Hexagonal IrCu2 from first principles

IrCu2 was built from NiCu2 (P-62m) by replacing Ni by Ir.

Method
We optimised the atoms and lattice with plane-wave r2SCAN in our DFT code, keeping the symmetry. For comparison we relaxed it with the hybrid HSE06 (our DFT code), PBEsol (our DFT code) and the machine-learned potential MACE-MPA-0.

Computing times, on virtual CPUs of a shared AMD EPYC server
Method | k-points | One run
r2SCAN (our DFT code) | 6×6×13 | 85 s on 1 CPU
r2SCAN (GPAW) | 6×6×13 | not given
PBEsol (our DFT code) | 6×6×13 | 57 s on 1 CPU
v2-sregTM (VASP) | 6×6×13 | not given
r2SCAN+rVV10 (our DFT code) | 6×6×13 | 50 s on 1 CPU
HSE06 (our DFT code) | 6×6×12 | 46 s on 12 CPUs
MACE-MPA-0 | n/a | under 1 s on 1 CPU
One run is the wall time to compute the 9-atom cell from scratch, at fixed geometry with those k-points, plus any analysis of its bands, orbitals and charges, which differs between methods.

A machine-learned potential finds that this structure, once disturbed, distorts and gains at least 40 meV per atom. HSE06 tends to make a metal's bands too wide and its moments too large, so a GGA is often nearer to measurement. The density of states is a broadened average over interpolated bands, and can be 20% or more from the value at the Fermi level itself.

Structure
The crystal is hexagonal (P-62m). Its primitive cell in POSCAR format:
IrCu2
1.0
7.3242 0 0
-3.6621 6.3429 0
0 0 2.5049
Ir Cu
3 6
Direct
0 0 0
0.3333 0.6667 0.5
0.6667 0.3333 0.5
0.3635 0 0
0.6365 0.6365 0
0 0.3635 0
0.6949 0 0.5
0.3051 0.3051 0.5
0 0.6949 0.5

Properties
Property | Method and value
Formation energy (eV/atom) | r2SCAN gives 0.233, HSE06 gives 0.246, PBEsol gives 0.263, MACE-MPA-0 gives 0.236
Volume per atom (Å³) | r2SCAN gives 12.93, HSE06 gives 13.15, PBEsol gives 12.75, MACE-MPA-0 gives 13.26
Bulk modulus (GPa) | PBEsol gives 217, MACE-MPA-0 gives 181
Density of states at E_F (states/eV per atom) | r2SCAN gives 0.57, HSE06 gives 0.29, PBEsol gives 0.64
Shear modulus (GPa) | PBEsol gives 34, MACE-MPA-0 gives 26
Highest phonon at Γ (cm⁻¹) | PBEsol gives 231, MACE-MPA-0 gives 209

It has no band gap in r2SCAN, and the states at the Fermi level are mainly Ir d and Cu d. It has none in HSE06 either.

Stability
At 0 K, PBEsol finds it unstable, with imaginary vibration at the zone centre (down to 30i cm⁻¹). In r2SCAN it is unstable against its elements.